Trigonal Ag6BiSbO8 from first principles

This crystal was derived from Ag3AsO4 (R3c) by replacing 50% of the As by Bi in an ordered pattern, then replacing As by Sb.

Method
Structure relaxed by r2SCAN in the program VASP. Relaxed separately: PBEsol (VASP) and TM (VASP).

Computing times, on virtual CPUs of a shared Intel Xeon server
Method | k-points | One run
r2SCAN (VASP) | 5×5×5 | not given
r2SCAN (GPAW) | 5×5×5 | 8.8 min on 8 CPUs
PBEsol (VASP) | 5×5×5 | not given
revTPSS (VASP) | 5×5×5 | not given
TM (VASP) | 5×5×5 | not given
One run is the wall time to compute the 16-atom cell from scratch, at fixed geometry with those k-points, plus any analysis of its bands, orbitals and charges, which differs between methods.

TM is Tao and Mo's meta-GGA, which comes from an expansion of the density matrix. The density of states is a broadened average over interpolated bands, and can be 20% or more from the value at the Fermi level itself.

Structure
The crystal is trigonal (R3). Its primitive cell in fractional coordinates:
a, b, c = 6.181, 6.181, 6.181 Å; α, β, γ = 85.26°, 85.26°, 85.26°
O 0.5206 0.5206 0.5206
O 0.8647 0.8647 0.8647
O 0.4145 0.0219 0.0695
O 0.0695 0.4145 0.0219
O 0.0219 0.0695 0.4145
O 0.5848 0.5067 0.9433
O 0.5067 0.9433 0.5848
O 0.9433 0.5848 0.5067
Bi 0.266 0.266 0.266
Sb 0.699 0.699 0.699
Ag 0.009 0.2059 0.7598
Ag 0.7598 0.009 0.2059
Ag 0.2059 0.7598 0.009
Ag 0.2304 0.7665 0.5077
Ag 0.7665 0.5077 0.2304
Ag 0.5077 0.2304 0.7665

Properties
Method | Formation energy (eV/atom) | Volume per atom (Å³) | Density of states within 0.4 eV of E_F (states/eV per atom)
r2SCAN | −0.590 | 14.62 | 0.37
PBEsol | −0.508 | 14.33 | 0.43
TM | −0.545 | 14.18 | 0.31

It has no band gap in r2SCAN, and the states at the Fermi level are mainly Ag d and O p. The hybrid HSE06 in the program VASP has no result, as it failed a test of convergence. The machine-learned potential SevenNet-l3i5 has no result, as it relaxes the parent to another structure.